Ag4GeSe2S2 (P-421m)

Ag4GeSe2S2 was modelled from Ag4TiS4 (I-42m; itself made from Cu4TiS4 by substitution) by making a 2 + 2 superlattice of S and Se (001) planes (on the ordered crystal's own axes), then replacing Ti by Ge.

PBEsol: plane-wave DFT (VASP), gave the structure
SevenNet-0: machine-learned potential, relaxed for itself

Computing times, on virtual CPUs of a shared server
Method | k-points | One run
PBEsol (VASP) | 5×5×3 | 3.9 min on 2 CPUs
SevenNet-0 | n/a | under 1 s on 1 CPU
One run is the wall time to compute the 18-atom cell from scratch, at fixed geometry with those k-points, plus any analysis of its bands, orbitals and charges, which differs between methods.

An atom moved by 1.1 Å as the cell relaxed, so its bonds may not be those that it was built with. A machine-learned potential finds that this structure, once disturbed, distorts and gains at least 81 meV per atom. The density of states is a broadened average over interpolated bands, and can be 20% or more from the value at the Fermi level itself. The orbitals' densities at the program's own Fermi level add up to more than the PBEsol density of states. Two such values in three are over 10% too low, and some by half. The formation energy's elemental references include the S8 molecule.

Formation energy (eV/atom): PBEsol gives −0.052, SevenNet-0 gives −0.104
Volume per atom (Å³): PBEsol gives 20.99, SevenNet-0 gives 23.23
Density of states within 0.4 eV of E_F (states/eV per atom): PBEsol gives 0.07

It has no band gap in PBEsol.

At 0 K, SevenNet-0 finds it unstable, with imaginary vibration at the zone centre (down to 38i cm⁻¹).

The crystal is tetragonal, P-421m (No. 113), with a = 6.137 Å, c = 10.030 Å. Its sites are Se 4e (0.206, 0.706, 0.1024); S 4e (0.203, 0.297, 0.4032); Ge 2c (0, 1/2, 0.2625); Ag 4d (0, 0, 0.2646), 2c (1/2, 0, 0.1196), 2c (1/2, 0, 0.3954).